Relaxed structures: Sn3SiO8

One point defect at a time was put into Sn3SiO8: O vacancy (next to 1 Si); O vacancy (next to 3 Sn). The perfect cell has 24 atoms. Its lattice was held, and the atoms relaxed.

Sn3SiO8 (R-3), relaxed in PBEsol (SIESTA):
{"group": "R-3", "cell": {"a": 6.958, "c": 8.885}, "sites": [["O", "6c", 0, 0, 0.1395], ["O", "18f", 0.0537, 0.2485, 0.6075], ["Si", "3b", 0, 0, 0.5], ["Sn", "9d", 0, 0.5, 0.5]]}

A neutral O vacancy (next to 3 Sn) in Sn3SiO8 (R-3), 24-atom cell, relaxed in PBE (VASP):
{"group": "R3", "cell": {"a": 6.977, "c": 17.832}, "sites": [["O", "3a", 0, 0, 0.0711], ["O", "3a", 0, 0, 0.4424], ["O", "3a", 0, 0, 0.9256], ["O", "9b", 0.0516, 0.809, 0.6934], ["O", "9b", 0.0668, 0.8115, 0.198], ["O", "9b", 0.1359, 0.4173, 0.4668], ["O", "9b", 0.147, 0.4253, 0.9736], ["Si", "3a", 0, 0, 0.253], ["Si", "3a", 0, 0, 0.7482], ["Sn", "9b", 0.0113, 0.4853, 0.248], ["Sn", "9b", 0.1544, 0.8198, 0.0831]]}

A neutral O vacancy (next to 3 Sn) in Sn3SiO8 (R-3), 24-atom cell, relaxed in PBEsol (SIESTA):
{"group": "R3", "cell": {"a": 6.958, "c": 17.77}, "sites": [["O", "3a", 0, 0, 0.0695], ["O", "3a", 0, 0, 0.4459], ["O", "3a", 0, 0, 0.9256], ["O", "9b", 0.0513, 0.8096, 0.6931], ["O", "9b", 0.0681, 0.8121, 0.1984], ["O", "9b", 0.1355, 0.416, 0.4663], ["O", "9b", 0.1475, 0.4261, 0.9739], ["Si", "3a", 0, 0, 0.253], ["Si", "3a", 0, 0, 0.7482], ["Sn", "9b", 0.0134, 0.4847, 0.2476], ["Sn", "9b", 0.1524, 0.8171, 0.083]]}
